Relaxed structures: NbN

In NbN, every Nb atom was replaced by Zr, Hf or Ta. Each began in the structure of NbN, and the atoms and the lattice relaxed within its symmetry.

NbN (P63/mmc), relaxed in PBE (VASP):
{"group": "P6_3/mmc", "cell": {"a": 2.982, "c": 5.566}, "sites": [["N", "2a", 0, 0, 0], ["Nb", "2c", "1/3", "2/3", 0.25]]}

NbN (P63/mmc), relaxed in LAK (VASP):
{"group": "P6_3/mmc", "cell": {"a": 2.993, "c": 5.65}, "sites": [["N", "2a", 0, 0, 0], ["Nb", "2c", "1/3", "2/3", 0.25]]}

NbN (P63/mmc), relaxed in PBEsol (SIESTA):
{"group": "P6_3/mmc", "cell": {"a": 2.964, "c": 5.528}, "sites": [["N", "2a", 0, 0, 0], ["Nb", "2c", "1/3", "2/3", 0.25]]}

ZrN (P63/mmc), relaxed in PBE (VASP):
{"group": "P6_3/mmc", "cell": {"a": 3.194, "c": 5.495}, "sites": [["N", "2a", 0, 0, 0], ["Zr", "2c", "1/3", "2/3", 0.25]]}

ZrN (P63/mmc), relaxed in LAK (VASP):
{"group": "P6_3/mmc", "cell": {"a": 3.216, "c": 5.538}, "sites": [["N", "2a", 0, 0, 0], ["Zr", "2c", "1/3", "2/3", 0.25]]}

ZrN (P63/mmc), relaxed in PBEsol (SIESTA):
{"group": "P6_3/mmc", "cell": {"a": 3.168, "c": 5.465}, "sites": [["N", "2a", 0, 0, 0], ["Zr", "2c", "1/3", "2/3", 0.25]]}

HfN (P63/mmc), relaxed in PBE (VASP):
{"group": "P6_3/mmc", "cell": {"a": 3.15, "c": 5.437}, "sites": [["Hf", "2c", "1/3", "2/3", 0.25], ["N", "2a", 0, 0, 0]]}

HfN (P63/mmc), relaxed in LAK (VASP):
{"group": "P6_3/mmc", "cell": {"a": 3.159, "c": 5.454}, "sites": [["Hf", "2c", "1/3", "2/3", 0.25], ["N", "2a", 0, 0, 0]]}

TaN (P63/mmc), relaxed in PBE (VASP):
{"group": "P6_3/mmc", "cell": {"a": 2.969, "c": 5.636}, "sites": [["N", "2a", 0, 0, 0], ["Ta", "2c", "1/3", "2/3", 0.25]]}

TaN (P63/mmc), relaxed in LAK (VASP):
{"group": "P6_3/mmc", "cell": {"a": 2.969, "c": 5.715}, "sites": [["N", "2a", 0, 0, 0], ["Ta", "2c", "1/3", "2/3", 0.25]]}

ZrN (P63/mmc), held on the lattice of NbN, relaxed in PBE (VASP):
{"group": "P6_3/mmc", "cell": {"a": 2.982, "c": 5.566}, "sites": [["N", "2a", 0, 0, 0], ["Zr", "2c", "1/3", "2/3", 0.25]]}

ZrN (P63/mmc), held on the lattice of NbN, relaxed in LAK (VASP):
{"group": "P6_3/mmc", "cell": {"a": 2.993, "c": 5.65}, "sites": [["N", "2a", 0, 0, 0], ["Zr", "2c", "1/3", "2/3", 0.25]]}

ZrN (P63/mmc), held on the lattice of NbN, relaxed in PBEsol (SIESTA):
{"group": "P6_3/mmc", "cell": {"a": 2.964, "c": 5.528}, "sites": [["N", "2a", 0, 0, 0], ["Zr", "2c", "1/3", "2/3", 0.25]]}
